Hf2CoCu (P4/mmm)

This crystal was derived from Ti2CoCu (P4/mmm; itself made from TiCu by substitution) by replacing Ti by Hf.

How was it computed?
We optimised the atoms and lattice with plane-wave PBEsol in Quantum ESPRESSO, keeping the symmetry. For comparison we relaxed it with the machine-learned potential SevenNet-0 and r2SCAN (our DFT code).

Computing times, on virtual CPUs of a shared Intel Xeon (Granite Rapids) server
Method | k-points | One run
PBEsol (Quantum ESPRESSO) | 8×8×12 | 2.2 min on 4 CPUs
r2SCAN (our DFT code) | 8×8×12 | not given
SevenNet-0 | n/a | under 1 s on 1 CPU
One run is the wall time to compute the 4-atom cell from scratch, at fixed geometry with those k-points, plus any analysis of its bands, orbitals and charges, which differs between methods.

The density of states is a broadened average over interpolated bands, and can be 20% or more from the value at the Fermi level itself. The properties listed below are for a state with no moment on Co. The Fermi velocity is from interpolated bands, which at times puts it 10 to 20% too low.

Where are the atoms?
The crystal is tetragonal (P4/mmm). Its primitive cell in POSCAR format:
Hf2CoCu
1.0
4.4651 0 0
0 0 -4.4651
0 3.1315 0
Hf Co Cu
2 1 1
Direct
0 0.5 0
0.5 0 0
0.5 0.5 0.5
0 0 0.5

What is known of its stability?
At 0 K, SevenNet-0 finds it unstable, with imaginary vibration at the zone centre (down to 35i cm⁻¹).

What does the calculation predict?
Formation energy (eV/atom): PBEsol gives −0.249, SevenNet-0 gives −0.250, r2SCAN gives −0.177
Volume per atom (Å³): PBEsol gives 15.61, SevenNet-0 gives 16.16, r2SCAN gives 15.96
Bulk modulus (GPa): SevenNet-0 gives 140
Density of states at E_F (states/eV per atom): PBEsol gives 0.82, r2SCAN gives 0.82
Mean Fermi velocity (10⁵ m/s): PBEsol gives 3.9, r2SCAN gives 3.6

It has no band gap in PBEsol, and the states at the Fermi level are mainly Hf d and Co d.